Relaxed structures: Ba6S5

In Ba6S5, a fraction x of the S atoms was replaced by Se. Every composition used one cell of 11 atoms with 5 of these sites, and the atoms and the lattice relaxed.

Ba6S5 (C2/m), relaxed in PBEsol (GPAW):
{"group": "C2/m", "cell": {"a": 7.767, "b": 13.443, "c": 7.769, "beta": 109.51}, "sites": [["Ba", "4i", 0.2439, 0, 0.7559], ["Ba", "8j", 0.2452, 0.1705, 0.2472], ["S", "2a", 0, 0, 0], ["S", "4g", 0, 0.3328, 0], ["S", "4h", 0, 0.1664, 0.5]]}

Ba6S5 (C2/m), relaxed in SOGGA11 (VASP):
{"group": "C2/m", "cell": {"a": 7.89, "b": 13.665, "c": 7.882, "beta": 109.51}, "sites": [["Ba", "4i", 0.2391, 0, 0.7602], ["Ba", "8j", 0.24, 0.1746, 0.2439], ["S", "2a", 0, 0, 0], ["S", "4g", 0, 0.3344, 0], ["S", "4h", 0, 0.166, 0.5]]}

Ba6SeS4 (C2/m), relaxed in PBEsol (GPAW):
{"group": "C2/m", "cell": {"a": 7.798, "b": 13.566, "c": 7.8, "beta": 109.33}, "sites": [["Ba", "4i", 0.2498, 0.5, 0.2501], ["Ba", "8j", 0.2475, 0.1739, 0.2486], ["S", "4g", 0, 0.3333, 0], ["S", "4h", 0, 0.1652, 0.5], ["Se", "2a", 0, 0, 0]]}

Ba6SeS4 (C2/m), relaxed in SOGGA11 (VASP):
{"group": "C2/m", "cell": {"a": 7.932, "b": 13.802, "c": 7.929, "beta": 109.5}, "sites": [["Ba", "4i", 0.2443, 0, 0.7544], ["Ba", "8j", 0.2424, 0.1777, 0.2449], ["S", "4g", 0, 0.3342, 0], ["S", "4h", 0, 0.1659, 0.5], ["Se", "2a", 0, 0, 0]]}

Ba6Se3S2 (C2), relaxed in PBEsol (GPAW):
{"group": "C2", "cell": {"a": 7.924, "b": 13.678, "c": 7.942, "beta": 109.58}, "sites": [["Ba", "4c", 0.2397, 0.1692, 0.2424], ["Ba", "4c", 0.2444, 0.9972, 0.7612], ["Ba", "4c", 0.2493, 0.8346, 0.2435], ["S", "2a", 0, 0.3321, 0], ["S", "2a", 0, 0.9999, 0], ["Se", "2a", 0, 0.6679, 0], ["Se", "2b", 0, 0.1661, 0.5], ["Se", "2b", 0, 0.8319, 0.5]]}

Ba6Se3S2 (C2), relaxed in SOGGA11 (VASP):
{"group": "C2", "cell": {"a": 8.057, "b": 13.913, "c": 8.063, "beta": 109.49}, "sites": [["Ba", "4c", 0.2334, 0.1743, 0.2381], ["Ba", "4c", 0.2386, 0.9972, 0.7654], ["Ba", "4c", 0.2429, 0.8298, 0.2399], ["S", "2a", 0, 0.3341, 0], ["S", "2a", 0, 0.9999, 0], ["Se", "2a", 0, 0.6649, 0], ["Se", "2b", 0, 0.1657, 0.5], ["Se", "2b", 0, 0.8327, 0.5]]}

Ba6Se4S (C2/m), relaxed in PBEsol (GPAW):
{"group": "C2/m", "cell": {"a": 7.99, "b": 13.753, "c": 7.986, "beta": 109.71}, "sites": [["Ba", "4i", 0.2394, 0, 0.7595], ["Ba", "8j", 0.2446, 0.1658, 0.2465], ["S", "2a", 0, 0, 0], ["Se", "4g", 0, 0.3322, 0], ["Se", "4h", 0, 0.168, 0.5]]}

Ba6Se4S (C2/m), relaxed in SOGGA11 (VASP):
{"group": "C2/m", "cell": {"a": 8.125, "b": 14.002, "c": 8.107, "beta": 109.58}, "sites": [["Ba", "4i", 0.2341, 0, 0.7641], ["Ba", "8j", 0.2385, 0.171, 0.2423], ["S", "2a", 0, 0, 0], ["Se", "4g", 0, 0.3351, 0], ["Se", "4h", 0, 0.167, 0.5]]}

Ba6Se5 (C2/m), relaxed in PBEsol (GPAW):
{"group": "C2/m", "cell": {"a": 8.023, "b": 13.884, "c": 8.02, "beta": 109.51}, "sites": [["Ba", "4i", 0.2458, 0, 0.754], ["Ba", "8j", 0.2469, 0.1692, 0.2481], ["Se", "2a", 0, 0, 0], ["Se", "4g", 0, 0.3328, 0], ["Se", "4h", 0, 0.1665, 0.5]]}

Ba6Se5 (C2/m), relaxed in SOGGA11 (VASP):
{"group": "C2/m", "cell": {"a": 8.157, "b": 14.128, "c": 8.15, "beta": 109.47}, "sites": [["Ba", "4i", 0.24, 0, 0.7584], ["Ba", "8j", 0.2404, 0.1739, 0.2435], ["Se", "2a", 0, 0, 0], ["Se", "4g", 0, 0.3354, 0], ["Se", "4h", 0, 0.1662, 0.5]]}
